Relaxed structures: Ag2SnSe2Te

In Ag2SnSe2Te, a fraction x of the Se atoms was replaced by S. Every composition used one cell of 12 atoms with 4 of these sites, and the atoms and the lattice relaxed.

Ag2SnSe2Te (Cmc21), relaxed in SOGGA (VASP):
{"group": "Cmc2_1", "cell": {"a": 12.675, "b": 7.487, "c": 7.154}, "sites": [["Ag", "8b", 0.172, 0.1585, 0.4981], ["Se", "8b", 0.1711, 0.1618, 0.1372], ["Sn", "4a", 0, 0.3119, 0.0458], ["Te", "4a", 0, 0.326, 0.6493]]}

Ag2SnSe2Te (Cmc21), relaxed in r2SCANh (our DFT code):
{"group": "Cmc2_1", "cell": {"a": 12.884, "b": 7.616, "c": 7.263}, "sites": [["Ag", "8b", 0.1725, 0.1547, 0.4988], ["Se", "8b", 0.1663, 0.169, 0.1353], ["Sn", "4a", 0, 0.3169, 0.0438], ["Te", "4a", 0, 0.3302, 0.6538]]}

Ag4Sn2Se3STe2 (P1), relaxed in r2SCANh (our DFT code):
12
Lattice="6.3804 -3.7696 0.0108 6.3902 3.7864 0.0134 0.0137 0.0025 7.2254" pbc="T T T"
Ag 2.23 1.133 0.166
Te 6.414 1.298 2.508
Se 4.274 -2.513 2.636
S 8.458 -2.453 2.68
Sn 6.413 -1.388 3.306
Ag 10.498 -1.229 3.609
Ag 2.246 -1.056 3.57
Te 6.445 -1.293 6.13
Se 2.133 -1.241 6.222
Se 4.238 2.488 6.248
Sn 6.397 1.396 6.902
Ag 10.584 1.192 7.228

Ag4Sn2Se3STe2 (P1), relaxed in HSE06 (our DFT code):
12
Lattice="6.4131 -3.7875 0.01 6.4252 3.808 0.0098 0.0112 -0.0002 7.2374" pbc="T T T"
Ag 2.231 1.159 0.151
Te 6.448 1.286 2.508
Se 4.307 -2.521 2.645
S 8.497 -2.469 2.687
Sn 6.453 -1.399 3.308
Ag 10.561 -1.233 3.604
Ag 2.248 -1.077 3.579
Te 6.469 -1.284 6.135
Se 2.132 -1.25 6.245
Se 4.268 2.498 6.261
Sn 6.429 1.403 6.913
Ag 10.64 1.2 7.23

Ag2SnSeSTe (Cc), relaxed in r2SCAN (our DFT code):
{"group": "Cc", "cell": {"a": 12.662, "b": 7.495, "c": 7.201, "beta": 90.55}, "sites": [["Ag", "4a", 0.1784, 0.1665, 0.9929], ["Ag", "4a", 0.3225, 0.3647, 0.5159], ["S", "4a", 0.3371, 0.3317, 0.864], ["Se", "4a", 0.1693, 0.168, 0.3619], ["Sn", "4a", 0.4985, 0.1858, 0.953], ["Te", "4a", 0.4943, 0.175, 0.3464]]}

Ag2SnSeSTe (Cc), relaxed in PBEsol (our DFT code):
{"group": "Cc", "cell": {"a": 12.504, "b": 7.404, "c": 7.104, "beta": 90.61}, "sites": [["Ag", "4a", 0.1782, 0.1694, 0.9926], ["Ag", "4a", 0.3233, 0.3608, 0.5156], ["S", "4a", 0.3333, 0.3376, 0.863], ["Se", "4a", 0.1728, 0.1625, 0.3602], ["Sn", "4a", 0.4983, 0.19, 0.952], ["Te", "4a", 0.4941, 0.1771, 0.3507]]}

Ag2SnSeSTe (Cc), relaxed in SOGGA (VASP):
{"group": "Cc", "cell": {"a": 12.429, "b": 7.369, "c": 7.074, "beta": 90.63}, "sites": [["Ag", "4a", 0.1777, 0.1703, 0.9934], ["Ag", "4a", 0.3238, 0.3605, 0.5167], ["S", "4a", 0.3327, 0.3386, 0.8632], ["Se", "4a", 0.1737, 0.1613, 0.3602], ["Sn", "4a", 0.4983, 0.1911, 0.9507], ["Te", "4a", 0.4938, 0.1769, 0.3501]]}

Ag2SnSeSTe (Cc), relaxed in r2SCANh (our DFT code):
{"group": "Cc", "cell": {"a": 12.66, "b": 7.498, "c": 7.186, "beta": 90.49}, "sites": [["Ag", "4a", 0.1781, 0.1656, 0.9929], ["Ag", "4a", 0.3228, 0.3645, 0.5154], ["S", "4a", 0.3378, 0.3306, 0.8647], ["Se", "4a", 0.1684, 0.1692, 0.3626], ["Sn", "4a", 0.4983, 0.1854, 0.953], ["Te", "4a", 0.4945, 0.173, 0.3456]]}

Ag2SnSeSTe (Cc), relaxed in HSE06 (our DFT code):
{"group": "Cc", "cell": {"a": 12.725, "b": 7.542, "c": 7.196, "beta": 90.4}, "sites": [["Ag", "4a", 0.1776, 0.1653, 0.9921], ["Ag", "4a", 0.324, 0.3608, 0.5141], ["S", "4a", 0.3381, 0.3314, 0.8663], ["Se", "4a", 0.1674, 0.1694, 0.3632], ["Sn", "4a", 0.4977, 0.1863, 0.9531], ["Te", "4a", 0.495, 0.17, 0.3454]]}

Ag4Sn2SeS3Te2 (P1), relaxed in PBEsol (our DFT code):
12
Lattice="6.2093 -3.683 0.0201 6.1952 3.6593 0.0152 0.0199 -0.0047 7.0628" pbc="T T T"
Ag 2.199 1.024 0.101
Ag 10.188 1.207 0.12
Te 6.236 1.291 2.488
S 2.05 1.163 2.572
S 10.31 1.196 2.598
Sn 6.199 -1.426 3.208
Ag 10.157 -1.154 3.457
Ag 2.265 -1.119 3.604
Te 6.265 -1.332 6.032
S 2.135 -1.219 6.088
Se 10.29 -1.189 6.083
Sn 6.255 1.387 6.721

Ag4Sn2SeS3Te2 (P1), relaxed in r2SCANh (our DFT code):
12
Lattice="6.2829 -3.7284 0.0136 6.2748 3.7146 0.017 0.0173 0.0033 7.1471" pbc="T T T"
Ag 2.228 1.019 0.095
Ag 10.302 1.201 0.122
Te 6.321 1.28 2.48
S 8.31 -2.493 2.624
S 4.227 -2.44 2.628
Sn 6.282 -1.405 3.251
Ag 10.289 -1.136 3.495
Ag 2.299 -1.095 3.647
Te 6.324 -1.309 6.063
Se 10.463 -1.234 6.165
S 8.365 2.439 6.19
Sn 6.322 1.381 6.807

Ag4Sn2SeS3Te2 (P1), relaxed in HSE06 (our DFT code):
12
Lattice="6.317 -3.7529 0.0122 6.3055 3.7334 0.0138 0.0147 0.0016 7.1572" pbc="T T T"
Ag 2.225 1.045 0.084
Ag 10.368 1.206 0.104
Te 6.347 1.262 2.481
S 4.256 -2.457 2.634
S 8.345 -2.512 2.634
Sn 6.314 -1.423 3.252
Ag 10.352 -1.154 3.497
Ag 2.293 -1.121 3.645
Te 6.355 -1.298 6.067
Se 10.528 -1.251 6.18
S 8.401 2.453 6.207
Sn 6.358 1.389 6.816

Ag2SnS2Te (Cmc21), relaxed in r2SCAN (our DFT code):
{"group": "Cmc2_1", "cell": {"a": 12.455, "b": 7.387, "c": 7.116}, "sites": [["Ag", "8b", 0.1829, 0.149, 0.4931], ["S", "8b", 0.1648, 0.1668, 0.1377], ["Sn", "4a", 0, 0.3105, 0.0504], ["Te", "4a", 0, 0.3235, 0.6538]]}

Ag2SnS2Te (Cmc21), relaxed in r2SCANh (our DFT code):
{"group": "Cmc2_1", "cell": {"a": 12.454, "b": 7.39, "c": 7.107}, "sites": [["Ag", "8b", 0.1825, 0.1485, 0.4933], ["S", "8b", 0.164, 0.1682, 0.1371], ["Sn", "4a", 0, 0.3112, 0.0502], ["Te", "4a", 0, 0.3252, 0.6548]]}
